CoNiTa4 (P4/mmm)

This crystal was derived from NiSi2 (Fm-3m) by replacing Si by Pt, then replacing Pt by Ta, then making a 1 + 1 superlattice of Ni and Co (001) planes.

How was it computed?
PBEsol: plane-wave DFT (VASP), gave the structure
SevenNet-0: machine-learned potential, relaxed for itself
revTPSS: meta-GGA DFT (VASP), at the PBEsol geometry

Computing times, on virtual CPUs of a shared server
Method | k-points | One run
PBEsol (VASP) | 9×9×6 | 3.1 min on 2 CPUs
revTPSS (VASP) | 9×9×6 | 10 min on 4 CPUs
SevenNet-0 | n/a | under 1 s on 1 CPU
One run is the wall time to compute the 6-atom cell from scratch, at fixed geometry with those k-points, plus any analysis of its bands, orbitals and charges, which differs between methods.

A machine-learned potential finds that this structure, once disturbed, distorts and gains at least 37 meV per atom. Bulk CoNiTa4 (1 + 1 superlattice) was computed with parallel spins. At its relaxed geometry under PBEsol, one antiparallel start ends within 15 meV per magnetic atom, so the true order is left open.

What does the calculation predict?
Formation energy (eV/atom): PBEsol gives 0.314, SevenNet-0 gives 0.148
Spin moment per atom (μB): PBEsol gives 0.17, revTPSS gives 0.21
Volume per atom (Å³): PBEsol gives 16.91, SevenNet-0 gives 17.29
Bulk modulus (GPa): SevenNet-0 gives 176

It has no band gap in PBEsol, and the states at the Fermi level are mainly Ta d and Co d. The force field EAM has no result, as it relaxes the crystal to another structure.

What is known of its stability?
At 0 K, SevenNet-0 finds it unstable, with imaginary vibration at the zone centre (down to 25i cm⁻¹). In PBEsol it is unstable against its elements.

Where are the atoms?
The crystal is tetragonal (P4/mmm). Its primitive cell in JSON:
{"lattice_angstrom": [[0.0, -4.155, 0.0], [-4.155, 0.0, 0.0], [0.0, 0.0, -5.8778]], "species": ["Ta", "Ta", "Ta", "Ta", "Co", "Ni"], "fractional": [[0.5, 0.0, 0.752], [0.0, 0.5, 0.248], [0.0, 0.5, 0.752], [0.5, 0.0, 0.248], [0.0, 0.0, 0.0], [0.5, 0.5, 0.5]]}